CaZr2Pb2 (P4/nmm)

This crystal was derived from CaTi2Pb2 (P4/nmm; itself made from CaBe2Ge2 by substitution) by replacing Ti by Zr.

PBEsol: plane-wave DFT (VASP), gave the structure
MACE-MPA-0: machine-learned potential, relaxed for itself

Computing times, on virtual CPUs of a shared server
Method | k-points | One run
PBEsol (VASP) | 7×7×2 | 5.2 min on 1 CPU
MACE-MPA-0 | n/a | under 1 s on 1 CPU
One run is the wall time to compute the 10-atom cell from scratch, at fixed geometry with those k-points, plus any analysis of its bands, orbitals and charges, which differs between methods.

A machine-learned potential finds that this structure, once disturbed, distorts and gains at least 200 meV per atom. The density of states is a broadened average over interpolated bands, and can be 20% or more from the value at the Fermi level itself.

The crystal is tetragonal (P4/nmm). Its primitive cell in POSCAR format:
CaZr2Pb2
1.0
4.4405 0 0
0 4.4405 0
0 0 14.1046
Ca Zr Pb
2 4 4
Direct
0.5 0 0.7165
0 0.5 0.2835
0 0.5 0.8557
0.5 0 0.1443
0.5 0.5 0.5
0 0 0.5
0.5 0.5 0
0 0 0
0.5 0 0.3477
0 0.5 0.6523

At 0 K, MACE-MPA-0 finds it unstable, with imaginary vibration in a supercell of 40 atoms (down to 32i cm⁻¹). In PBEsol it is unstable against its elements.

Formation energy (eV/atom): PBEsol gives 0.048, MACE-MPA-0 gives 0.032
Volume per atom (Å³): PBEsol gives 27.81, MACE-MPA-0 gives 28.76
Bulk modulus (GPa): MACE-MPA-0 gives 52
Density of states at E_F (states/eV per atom): PBEsol gives 1.27

It has no band gap in PBEsol, and the states at the Fermi level are mainly Zr d.